Relaxed structures: RhTeS2

Films of RhTeS2 were cut with (10-10) or (11-20) faces. Each has the bulk's composition, and bare surfaces. Indices refer to the conventional cell of the ordered crystal (R-3m). The in-plane lattice was held at the bulk's, and all atoms relaxed.

RhTeS2 (R-3m), relaxed in r2SCAN+SOC:
{"group": "R-3m", "cell": {"a": 3.573, "c": 23.057}, "sites": [["Rh", "3a", 0, 0, 0], ["S", "6c", 0, 0, 0.3845], ["Te", "3b", 0, 0, 0.5]]}

The (10-10) surface of RhTeS2 (R-3m), 10.2 Å film, relaxed in r2SCAN:
40
Lattice="23.0188 0 0 0 3.5708 0 0 0 22.1969" pbc="T T F"
S 16.475 1.785 6.507
S 21.723 1.785 6.54
Rh 7.742 1.785 6.671
Te 19.406 1.785 6.955
S 6.688 0 7.389
S 1.183 0 7.467
Rh 15.416 0 7.532
Te 3.54 0 7.879
Te 11.636 1.785 8.294
Rh 0.002 1.785 8.494
S 8.953 1.785 8.537
S 14.16 1.785 8.493
S 16.464 0 9.528
Rh 7.778 0 9.55
Te 19.296 0 9.621
S 21.863 0 9.558
Te 3.778 1.785 10.493
S 6.534 1.785 10.499
S 1.193 1.785 10.557
Rh 15.313 1.785 10.562
Rh 0.033 0 11.635
S 14.153 0 11.64
S 8.812 0 11.698
Te 11.567 0 11.704
Rh 7.568 1.785 12.647
S 16.502 1.785 12.639
Te 19.068 1.785 12.576
S 21.901 1.785 12.669
S 1.186 0 13.704
S 6.393 0 13.66
Rh 15.344 0 13.703
Te 3.71 0 13.903
Te 11.806 1.785 14.318
S 14.163 1.785 14.73
Rh 22.949 1.785 14.665
S 8.658 1.785 14.808
Te 18.959 0 15.242
Rh 7.604 0 15.526
S 16.642 0 15.657
S 21.89 0 15.69

The (10-10) surface of RhTeS2 (R-3m), 10.2 Å film, relaxed in PBEsol:
40
Lattice="22.8105 0 0 0 3.5399 0 0 0 22.1969" pbc="T T F"
S 16.16 1.77 6.277
Rh 7.435 1.77 6.705
S 21.319 1.77 6.758
Te 18.992 1.77 7.19
Rh 15.164 0 7.354
S 6.432 0 7.49
S 0.973 0 7.617
Te 3.361 0 8.022
Te 11.378 1.77 8.233
S 13.948 1.77 8.363
S 8.748 1.77 8.497
Rh 22.66 1.77 8.68
S 16.231 0 9.336
Rh 7.637 0 9.555
Te 18.883 0 9.793
S 21.583 0 9.795
Rh 15.154 1.77 10.407
Te 3.73 1.77 10.592
S 6.455 1.77 10.557
S 1.122 1.77 10.661
S 14.085 0 11.536
S 8.752 0 11.64
Te 11.477 0 11.605
Rh 0.053 0 11.79
S 16.435 1.77 12.402
Te 19.135 1.77 12.404
Rh 7.57 1.77 12.642
S 21.787 1.77 12.861
Rh 15.358 0 13.517
S 6.459 0 13.7
S 1.259 0 13.834
Te 3.829 0 13.964
Te 11.846 1.77 14.175
S 14.234 1.77 14.58
S 8.775 1.77 14.707
Rh 0.043 1.77 14.843
Te 19.026 0 15.007
S 16.699 0 15.438
Rh 7.772 0 15.492
S 21.858 0 15.919

The (11-20) surface of RhTeS2 (R-3m), 10.6 Å film, relaxed in r2SCAN:
24
Lattice="7.9451 0.0008 0 -1.6054 5.9728 0 0 0 21.8497" pbc="T T F"
S 6.479 0.77 6.526
S -0.14 5.203 6.526
Rh -0.803 2.986 6.677
Te 3.973 0 7.088
Te 3.17 2.987 7.971
Rh 0 0 8.226
S 0.633 2.273 8.245
S 5.706 3.701 8.245
Te 3.973 0 9.968
S 6.55 0.695 10.014
Rh -0.803 2.986 10.023
S -0.21 5.278 10.014
Rh 0 0 11.827
S 0.592 2.292 11.835
S 5.747 3.682 11.835
Te 3.17 2.987 11.882
S 6.509 0.715 13.605
Rh -0.803 2.986 13.624
S -0.17 5.259 13.605
Te 3.973 0 13.879
Te 3.17 2.987 14.762
Rh 0 0 15.172
S 0.663 2.217 15.323
S 5.677 3.757 15.323

The (11-20) surface of RhTeS2 (R-3m), 10.6 Å film, relaxed in PBEsol:
24
Lattice="7.8734 0 0 -1.5915 5.9211 0 0 0 21.8497" pbc="T T F"
S 6.427 0.768 6.543
S -0.145 5.153 6.543
Rh -0.796 2.961 6.701
Te 3.937 0 7.146
Rh 0 0 8.243
Te 3.141 2.961 8.219
S 0.608 2.252 8.287
S 5.674 3.669 8.287
Te 3.937 0 10.045
S 6.502 0.687 10.018
Rh -0.796 2.961 10.03
S -0.22 5.234 10.018
Rh 0 0 11.819
S 0.576 2.273 11.832
Te 3.141 2.961 11.805
S 5.706 3.648 11.832
Te 3.937 0 13.631
S 6.47 0.709 13.563
Rh -0.796 2.961 13.607
S -0.188 5.212 13.563
Te 3.141 2.961 14.704
Rh 0 0 15.149
S 0.651 2.193 15.307
S 5.631 3.729 15.307

The (11-20) surface of RhTeS2 (R-3m), 10.6 Å film, relaxed in r2SCAN+SOC:
24
Lattice="7.9579 0.0027 0 -1.6066 5.9772 0 0 0 21.8497" pbc="T T F"
S 6.493 0.774 6.523
S -0.142 5.206 6.523
Rh -0.803 2.989 6.676
Te 3.979 0.001 7.076
Te 3.176 2.99 7.946
Rh 0 0 8.225
S 0.631 2.273 8.244
S 5.72 3.707 8.244
Te 3.979 0.001 9.973
S 6.562 0.698 10.015
Rh -0.803 2.989 10.025
S -0.211 5.282 10.015
Rh 0 0 11.825
S 0.593 2.293 11.835
S 5.759 3.687 11.835
Te 3.176 2.99 11.877
S 6.523 0.718 13.606
Rh -0.803 2.989 13.625
S -0.172 5.261 13.606
Te 3.979 0.001 13.904
Te 3.176 2.99 14.773
Rh 0 0 15.174
S 0.661 2.217 15.326
S 5.69 3.763 15.326
